Relaxed structures: In2AlAsSb2

In strained In2AlAsSb2, one In atom in 8 (next to 1 As and 3 Sb) was replaced by Mg, Ge or Pb. All runs used one cell of 24 atoms, in which the atoms and the lattice normal to the strained plane relaxed.

In2AlAsSb2 (P3m1), under +2% of biaxial strain in the (0001) plane (on the ordered crystal's own axes), relaxed in PBEsol (VASP):
{"group": "P3m1", "cell": {"a": 4.516, "c": 10.703}, "sites": [["Al", "1a", 0, 0, 0.9975], ["As", "1c", "2/3", "1/3", 0.5859], ["In", "1b", "1/3", "2/3", 0.6575], ["In", "1c", "2/3", "1/3", 0.3398], ["Sb", "1a", 0, 0, 0.2465], ["Sb", "1b", "1/3", "2/3", 0.9228]]}

In2AlAsSb2 (P3m1), under +2% of biaxial strain in the (0001) plane (on the ordered crystal's own axes), relaxed in LDA (CP2K):
{"group": "P3m1", "cell": {"a": 4.516, "c": 10.553}, "sites": [["Al", "1a", 0, 0, 0.9971], ["As", "1c", "2/3", "1/3", 0.5866], ["In", "1b", "1/3", "2/3", 0.6569], ["In", "1c", "2/3", "1/3", 0.3385], ["Sb", "1a", 0, 0, 0.247], ["Sb", "1b", "1/3", "2/3", 0.9238]]}

Mg substituting for In (next to 1 As and 3 Sb) in In2AlAsSb2 (P3m1), under +2% of biaxial strain in the (0001) plane (on the ordered crystal's own axes), 1 in 8, relaxed in PBEsol (VASP):
{"group": "P3m1", "cell": {"a": 9.032, "c": 10.75}, "sites": [["Al", "1c", "2/3", "1/3", 0.9999], ["Al", "3d", 0.1674, 0.3349, 0.003], ["As", "1a", 0, 0, 0.4104], ["As", "3d", 0.5003, 0.0005, 0.4156], ["In", "1b", "1/3", "2/3", 0.3451], ["In", "3d", 0.0055, 0.5027, 0.661], ["In", "3d", 0.3312, 0.1656, 0.3416], ["Mg", "1a", 0, 0, 0.6484], ["Sb", "1b", "1/3", "2/3", 0.0812], ["Sb", "1c", "2/3", "1/3", 0.7517], ["Sb", "3d", 0.163, 0.326, 0.7559], ["Sb", "3d", 0.3347, 0.1673, 0.0773]]}

Mg substituting for In (next to 1 As and 3 Sb) in In2AlAsSb2 (P3m1), under +2% of biaxial strain in the (0001) plane (on the ordered crystal's own axes), 1 in 8, relaxed in LDA (CP2K):
{"group": "P3m1", "cell": {"a": 9.032, "c": 10.602}, "sites": [["Al", "1c", "2/3", "1/3", 0.0007], ["Al", "3d", 0.1674, 0.3347, 0.0033], ["As", "1a", 0, 0, 0.4102], ["As", "3d", 0.5002, 0.0005, 0.4151], ["In", "1b", "1/3", "2/3", 0.3453], ["In", "3d", 0.0047, 0.5023, 0.6622], ["In", "3d", 0.3313, 0.1657, 0.3421], ["Mg", "1a", 0, 0, 0.6497], ["Sb", "1b", "1/3", "2/3", 0.0799], ["Sb", "1c", "2/3", "1/3", 0.7517], ["Sb", "3d", 0.1638, 0.3276, 0.7553], ["Sb", "3d", 0.3346, 0.1673, 0.0763]]}

Ge substituting for In (next to 1 As and 3 Sb) in In2AlAsSb2 (P3m1), under +2% of biaxial strain in the (0001) plane (on the ordered crystal's own axes), 1 in 8, relaxed in PBEsol (VASP):
{"group": "P3m1", "cell": {"a": 9.032, "c": 10.639}, "sites": [["Al", "1c", "2/3", "1/3", 0.0079], ["Al", "3d", 0.1649, 0.3299, 0.0006], ["As", "1a", 0, 0, 0.4274], ["As", "3d", 0.0013, 0.5006, 0.4117], ["Ge", "1a", 0, 0, 0.6627], ["In", "1b", "1/3", "2/3", 0.3373], ["In", "3d", 0.3328, 0.1664, 0.347], ["In", "3d", 0.5014, 0.0028, 0.6583], ["Sb", "1b", "1/3", "2/3", 0.0683], ["Sb", "1c", "2/3", "1/3", 0.7574], ["Sb", "3d", 0.163, 0.326, 0.7492], ["Sb", "3d", 0.3314, 0.1657, 0.0796]]}

Ge substituting for In (next to 1 As and 3 Sb) in In2AlAsSb2 (P3m1), under +2% of biaxial strain in the (0001) plane (on the ordered crystal's own axes), 1 in 8, relaxed in LDA (CP2K):
{"group": "P3m1", "cell": {"a": 9.032, "c": 10.478}, "sites": [["Al", "1c", "2/3", "1/3", 0.0081], ["Al", "3d", 0.1649, 0.3298, 0.001], ["As", "1a", 0, 0, 0.4268], ["As", "3d", 0.0011, 0.5006, 0.4112], ["Ge", "1a", 0, 0, 0.6633], ["In", "1b", "1/3", "2/3", 0.3378], ["In", "3d", 0.3332, 0.1666, 0.3477], ["In", "3d", 0.5012, 0.0024, 0.6599], ["Sb", "1b", "1/3", "2/3", 0.067], ["Sb", "1c", "2/3", "1/3", 0.7564], ["Sb", "3d", 0.1629, 0.3257, 0.7486], ["Sb", "3d", 0.3314, 0.1657, 0.0784]]}

Pb substituting for In (next to 1 As and 3 Sb) in In2AlAsSb2 (P3m1), under +2% of biaxial strain in the (0001) plane (on the ordered crystal's own axes), 1 in 8, relaxed in PBEsol (VASP):
{"group": "P3m1", "cell": {"a": 9.032, "c": 10.806}, "sites": [["Al", "1c", "2/3", "1/3", 0.0023], ["Al", "3d", 0.1675, 0.3349, 0.005], ["As", "1a", 0, 0, 0.4065], ["As", "3d", 0.5002, 0.0004, 0.4129], ["In", "1b", "1/3", "2/3", 0.3443], ["In", "3d", 0.3349, 0.1675, 0.3401], ["In", "3d", 0.5021, 0.0043, 0.6564], ["Pb", "1a", 0, 0, 0.663], ["Sb", "1b", "1/3", "2/3", 0.0814], ["Sb", "1c", "2/3", "1/3", 0.7555], ["Sb", "3d", 0.1739, 0.3478, 0.7583], ["Sb", "3d", 0.3336, 0.1668, 0.0763]]}

Pb substituting for In (next to 1 As and 3 Sb) in In2AlAsSb2 (P3m1), under +2% of biaxial strain in the (0001) plane (on the ordered crystal's own axes), 1 in 8, relaxed in LDA (CP2K):
{"group": "P3m1", "cell": {"a": 9.032, "c": 10.634}, "sites": [["Al", "1c", "2/3", "1/3", 0.0037], ["Al", "3d", 0.1668, 0.3337, 0.0049], ["As", "1a", 0, 0, 0.409], ["As", "3d", 0.0002, 0.5001, 0.4122], ["In", "1b", "1/3", "2/3", 0.3429], ["In", "3d", 0.3352, 0.1676, 0.3418], ["In", "3d", 0.5021, 0.0041, 0.6579], ["Pb", "1a", 0, 0, 0.6635], ["Sb", "1b", "1/3", "2/3", 0.0775], ["Sb", "1c", "2/3", "1/3", 0.7555], ["Sb", "3d", 0.1721, 0.3441, 0.7565], ["Sb", "3d", 0.3333, 0.1666, 0.0759]]}
